Relaxed structures: MgCe2Ni2

Films of MgCe2Ni2 with (100) faces were cut to different thicknesses. Each has the bulk's composition, and bare surfaces. The in-plane lattice was held at the bulk's, and all atoms relaxed.

MgCe2Ni2 (P4/mbm), relaxed in PBEsol:
{"group": "P4/mbm", "cell": {"a": 7.446, "c": 3.537}, "sites": [["Ce", "4g", 0.1676, 0.6676, 0], ["Mg", "2b", 0, 0, 0.5], ["Ni", "4h", 0.1291, 0.3709, 0.5]]}

MgCe2Ni2 (P4/mbm), relaxed in r2SCAN:
{"group": "P4/mbm", "cell": {"a": 7.565, "c": 3.537}, "sites": [["Ce", "4g", 0.1678, 0.6678, 0], ["Mg", "2b", 0, 0, 0.5], ["Ni", "4h", 0.1286, 0.3714, 0.5]]}

The (100) surface of MgCe2Ni2 (P4/mbm), 3.7 Å film, spin-polarized, relaxed in PBEsol:
5
Lattice="7.4459 0 0 0 3.5373 0 0 0 15.4952" pbc="T T F"
Ce 6.736 0 6.228
Ni 1.186 1.769 7.482
Mg 3.723 1.769 7.748
Ni 6.26 1.769 8.013
Ce 0.71 0 9.267

The (100) surface of MgCe2Ni2 (P4/mbm), 3.7 Å film, spin-polarized, relaxed in r2SCAN:
5
Lattice="7.5654 0 0 0 3.5367 0 0 0 15.4952" pbc="T T F"
Ce 6.855 0 6.154
Ni 1.213 1.768 7.582
Mg 3.783 1.768 7.748
Ni 6.353 1.768 7.914
Ce 0.711 0 9.341

The (100) surface of MgCe2Ni2 (P4/mbm), 7.4 Å film, spin-polarized, relaxed in PBEsol:
10
Lattice="7.4459 0 0 0 3.5373 0 0 0 19.2182" pbc="T T F"
Mg 3.576 1.769 6.4
Ce 0.014 0 6.833
Ni 1.42 1.769 8.342
Ni 6.098 1.769 8.369
Ce 3.783 0 9.043
Ce 0.06 0 10.175
Ni 2.375 1.769 10.85
Ni 5.143 1.769 10.877
Ce 3.737 0 12.385
Mg 7.299 1.769 12.819

The (100) surface of MgCe2Ni2 (P4/mbm), 11.2 Å film, spin-polarized, relaxed in PBEsol:
15
Lattice="7.4459 0 0 0 3.5373 0 0 0 22.9411" pbc="T T F"
Ce 6.597 0 6.551
Ni 1.059 1.769 7.079
Mg 3.757 1.769 7.551
Ni 6.45 1.769 8.618
Ce 1.34 0 9.106
Ce 4.98 0 10.133
Ni 2.783 1.769 10.548
Mg 0 1.769 11.471
Ni 4.663 1.769 12.393
Ce 2.466 0 12.808
Ce 6.106 0 13.835
Ni 0.996 1.769 14.323
Mg 3.689 1.769 15.39
Ni 6.387 1.769 15.862
Ce 0.849 0 16.39
